Relaxed structures: Cd5Zn2S4Se3

One point defect at a time was put into Cd5Zn2S4Se3: Se vacancy (site 2 of 3); Se vacancy (site 3 of 3). The perfect cell has 42 atoms. Its lattice was held, and the atoms relaxed.

Cd5Zn2S4Se3 (R3m), relaxed in HSE06:
{"group": "R3m", "cell": {"a": 4.135, "c": 71.743}, "sites": [["Cd", "3a", 0, 0, 0.145], ["Cd", "3a", 0, 0, 0.4308], ["Cd", "3a", 0, 0, 0.5718], ["Cd", "3a", 0, 0, 0.7125], ["Cd", "3a", 0, 0, 0.9944], ["S", "3a", 0, 0, 0.1098], ["S", "3a", 0, 0, 0.2506], ["S", "3a", 0, 0, 0.5363], ["S", "3a", 0, 0, 0.959], ["Se", "3a", 0, 0, 0.394], ["Se", "3a", 0, 0, 0.6758], ["Se", "3a", 0, 0, 0.8263], ["Zn", "3a", 0, 0, 0.2832], ["Zn", "3a", 0, 0, 0.8605]]}

A neutral Se vacancy (site 2 of 3) in Cd5Zn2S4Se3 (R3m), 42-atom cell, relaxed in HSE06:
41
Lattice="6.2022 -3.5808 0 -6.2022 -3.5808 0 0 2.3872 -23.9145" pbc="T T T"
Se -2.067 -3.587 -23.167
Se 2.073 -3.577 -23.167
Se -0.006 0.004 -23.167
Cd 2.535 -3.31 -20.504
Cd 4.135 -0.542 -20.504
Cd -0.468 0.271 -20.504
Se -4.135 -2.387 -19.759
Se 0 -2.387 -19.759
Cd -4.134 -2.387 -17.166
Cd -0.001 -2.387 -17.166
Cd 4.135 -2.389 -16.62
S 0.04 -4.752 -16.128
S -2.067 -1.24 -16.126
S 2.027 -1.171 -16.128
Cd 0.03 -4.758 -13.563
Cd -2.067 -1.229 -13.561
Cd 2.038 -1.177 -13.563
Se -2.067 -3.605 -12.512
Se 2.087 -3.57 -12.512
Se -0.019 0.011 -12.512
Zn -2.067 -3.583 -10.022
Zn 2.069 -3.58 -10.022
Zn -0.002 0.001 -10.022
S -4.134 -2.387 -9.372
S 0 -2.387 -9.372
S 4.135 -2.388 -9.365
Cd -4.134 -2.387 -6.791
Cd 0 -2.387 -6.791
Cd 4.135 -2.388 -6.786
S 0.001 -4.774 -5.921
S -2.067 -1.195 -5.917
S 2.066 -1.193 -5.921
Zn 0.001 -4.774 -3.553
Zn 2.067 -1.193 -3.553
Zn -2.067 -1.194 -3.549
S -2.067 -3.585 -2.896
S 2.064 -3.578 -2.896
S 0.004 0.003 -2.896
Cd -2.067 -3.567 -0.326
Cd 2.079 -3.587 -0.326
Cd -0.012 -0.006 -0.326

A neutral Se vacancy (site 2 of 3) in Cd5Zn2S4Se3 (R3m), 42-atom cell, relaxed in PBEsol (doubtful: this method may have relaxed the cell to another structure than the given one):
41
Lattice="6.1273 -3.5376 0 -6.1273 -3.5376 0 0 2.3584 -23.6951" pbc="T T T"
Se -2.042 -3.554 -22.841
Se 2.055 -3.531 -22.842
Se -0.013 0.006 -22.842
Cd 2.487 -3.282 -20.189
Cd 4.085 -0.518 -20.187
Cd -0.445 0.256 -20.189
Se -4.084 -2.36 -19.528
Se -0.001 -2.36 -19.528
Cd 4.085 -2.357 -17.162
Cd -4.085 -2.357 -16.917
Cd 0 -2.357 -16.917
S -0.05 -4.744 -16.067
S 2.092 -1.207 -16.067
S -2.042 -1.121 -16.068
Cd -0.034 -4.735 -13.531
Cd 2.076 -1.197 -13.531
Cd -2.042 -1.139 -13.531
Se 2.018 -3.55 -12.435
Se -2.042 -3.509 -12.435
Se 0.024 -0.012 -12.435
Zn -2.042 -3.533 -9.969
Zn 2.04 -3.538 -9.969
Zn 0.003 0 -9.969
S -4.084 -2.357 -9.296
S 0 -2.357 -9.296
S 4.085 -2.358 -9.307
Cd -4.084 -2.358 -6.739
Cd -0.001 -2.358 -6.739
Cd 4.085 -2.36 -6.747
S -0.001 -4.718 -5.831
S -2.042 -1.178 -5.823
S 2.044 -1.18 -5.831
Zn -0.001 -4.718 -3.488
Zn -2.042 -1.179 -3.479
Zn 2.043 -1.18 -3.488
S -2.042 -3.545 -2.812
S 2.036 -3.535 -2.813
S 0.006 0.003 -2.813
Cd -2.042 -3.525 -0.265
Cd 2.055 -3.546 -0.265
Cd -0.013 -0.009 -0.265

A neutral Se vacancy (site 2 of 3) in Cd5Zn2S4Se3 (R3m), 42-atom cell, relaxed in r2SCAN:
41
Lattice="6.1763 -3.5659 0 -6.1763 -3.5659 0 0 2.3772 -23.9021" pbc="T T T"
Se -2.059 -3.567 -23.14
Se 2.061 -3.563 -23.14
Se -0.002 0.003 -23.14
Cd 2.555 -3.277 -20.482
Cd 4.118 -0.571 -20.482
Cd -0.496 0.288 -20.482
Se -4.117 -2.375 -19.768
Se 0 -2.375 -19.768
Cd -4.117 -2.379 -17.178
Cd 0 -2.379 -17.178
Cd 4.118 -2.379 -16.629
S 0.045 -4.73 -16.121
S -2.059 -1.243 -16.12
S 2.014 -1.164 -16.121
Cd 0.028 -4.74 -13.56
Cd -2.059 -1.223 -13.559
Cd 2.03 -1.174 -13.56
Se -2.059 -3.59 -12.488
Se 2.078 -3.557 -12.488
Se -0.019 0.009 -12.488
Zn -2.059 -3.569 -10.013
Zn 2.06 -3.566 -10.013
Zn -0.002 0 -10.013
S -4.117 -2.378 -9.371
S 0 -2.378 -9.371
S 4.118 -2.379 -9.363
Cd -4.117 -2.377 -6.792
Cd 0 -2.377 -6.792
Cd 4.118 -2.378 -6.786
S 0.001 -4.754 -5.904
S -2.059 -1.19 -5.9
S 2.058 -1.188 -5.904
Zn 0.001 -4.753 -3.551
Zn 2.058 -1.187 -3.551
Zn -2.059 -1.188 -3.547
S -2.059 -3.57 -2.902
S 2.055 -3.562 -2.902
S 0.004 0.004 -2.902
Cd 2.075 -3.573 -0.333
Cd -2.059 -3.546 -0.333
Cd -0.016 -0.007 -0.333

A neutral Se vacancy (site 3 of 3) in Cd5Zn2S4Se3 (R3m), 42-atom cell, relaxed in HSE06:
41
Lattice="6.2022 -3.5808 0 -6.2022 -3.5808 0 0 2.3872 -23.9145" pbc="T T T"
Se -2.068 -3.58 -23.311
Se 2.068 -3.58 -23.311
Cd 0 -0.001 -21.244
Cd -2.067 -3.581 -20.656
Cd 2.067 -3.581 -20.656
Se -4.251 -2.455 -19.76
Se 4.251 -2.455 -19.76
Se 0 -2.254 -19.76
Cd -4.169 -2.408 -17.077
Cd 4.169 -2.408 -17.077
Cd 0 -2.349 -17.076
S 0 -4.748 -16.149
S -2.092 -1.209 -16.149
S 2.092 -1.209 -16.149
Cd 0 -4.771 -13.585
Cd -2.073 -1.197 -13.585
Cd 2.073 -1.197 -13.585
Se -2.067 -3.581 -12.492
Se 2.067 -3.581 -12.492
Se 0 -0.002 -12.504
Zn -2.066 -3.58 -10.004
Zn 2.066 -3.58 -10.004
Zn 0 -0.002 -10.012
S -4.136 -2.388 -9.313
S 0 -2.387 -9.302
S 4.136 -2.388 -9.313
Cd -4.135 -2.387 -6.736
Cd 0 -2.386 -6.717
Cd 4.135 -2.387 -6.736
S 0 -4.782 -5.813
S -2.076 -1.189 -5.813
S 2.076 -1.189 -5.813
Zn 0 -4.745 -3.448
Zn -2.044 -1.206 -3.448
Zn 2.044 -1.206 -3.448
S -2.028 -3.557 -2.741
S 2.028 -3.557 -2.741
S 0 -0.044 -2.742
Cd -1.729 -3.384 -0.161
Cd 1.729 -3.384 -0.161
Cd 0 -0.386 -0.162

A neutral Se vacancy (site 3 of 3) in Cd5Zn2S4Se3 (R3m), 42-atom cell, relaxed in PBEsol:
41
Lattice="6.1273 -3.5376 0 -6.1273 -3.5376 0 0 2.3584 -23.6951" pbc="T T T"
Se -2.042 -3.538 -23.105
Se 2.042 -3.538 -23.105
Cd 0 0.001 -21.197
Cd -2.042 -3.537 -20.466
Cd 2.042 -3.537 -20.466
Se -4.237 -2.445 -19.612
Se 4.237 -2.445 -19.612
Se 0 -2.182 -19.612
Cd -4.127 -2.381 -16.952
Cd 4.127 -2.381 -16.952
Cd 0 -2.308 -16.951
S 0 -4.68 -16.016
S -2.074 -1.196 -16.015
S 2.074 -1.196 -16.015
Cd 0 -4.709 -13.477
Cd -2.049 -1.181 -13.477
Cd 2.049 -1.181 -13.477
Se -2.041 -3.536 -12.363
Se 2.041 -3.536 -12.363
Se 0 0 -12.38
Zn -2.04 -3.536 -9.897
Zn 2.04 -3.536 -9.897
Zn 0 -0.003 -9.908
S -4.086 -2.359 -9.223
S 0 -2.357 -9.205
S 4.086 -2.359 -9.223
Cd -4.086 -2.36 -6.667
Cd 4.086 -2.36 -6.667
Cd 0 -2.358 -6.637
S 0 -4.729 -5.73
S -2.054 -1.174 -5.73
S 2.054 -1.174 -5.73
Zn 0 -4.7 -3.387
Zn -2.027 -1.189 -3.387
Zn 2.027 -1.189 -3.387
S -2.004 -3.516 -2.695
S 2.004 -3.516 -2.695
S 0 -0.046 -2.694
Cd -1.666 -3.32 -0.134
Cd 1.666 -3.32 -0.134
Cd 0 -0.44 -0.132

A neutral Se vacancy (site 3 of 3) in Cd5Zn2S4Se3 (R3m), 42-atom cell, relaxed in r2SCAN:
41
Lattice="6.1763 -3.5659 0 -6.1763 -3.5659 0 0 2.3772 -23.9021" pbc="T T T"
Se -2.059 -3.566 -23.316
Se 2.059 -3.566 -23.316
Cd 0 0.001 -21.317
Cd -2.058 -3.565 -20.659
Cd 2.058 -3.565 -20.659
Se -4.251 -2.454 -19.769
Se 4.251 -2.454 -19.769
Se 0 -2.223 -19.768
Cd -4.155 -2.4 -17.089
Cd 4.155 -2.4 -17.089
Cd 0 -2.335 -17.088
S 0 -4.724 -16.142
S -2.086 -1.205 -16.142
S 2.086 -1.205 -16.142
Cd 0 -4.75 -13.58
Cd -2.065 -1.192 -13.58
Cd 2.065 -1.192 -13.58
Se -2.058 -3.566 -12.464
Se 2.058 -3.566 -12.464
Se 0 -0.002 -12.479
Zn -2.056 -3.565 -9.989
Zn 2.056 -3.565 -9.989
Zn 0 -0.003 -9.998
S -4.119 -2.378 -9.306
S 0 -2.376 -9.291
S 4.119 -2.378 -9.306
Cd -4.118 -2.377 -6.729
Cd 0 -2.376 -6.704
Cd 4.118 -2.377 -6.729
S 0 -4.765 -5.786
S -2.069 -1.183 -5.786
S 2.069 -1.183 -5.786
Zn 0 -4.728 -3.434
Zn -2.036 -1.201 -3.434
Zn 2.036 -1.201 -3.434
S -2.019 -3.542 -2.733
S 2.019 -3.542 -2.733
S 0 -0.045 -2.734
Cd -1.683 -3.349 -0.151
Cd 1.683 -3.349 -0.151
Cd 0 -0.432 -0.151
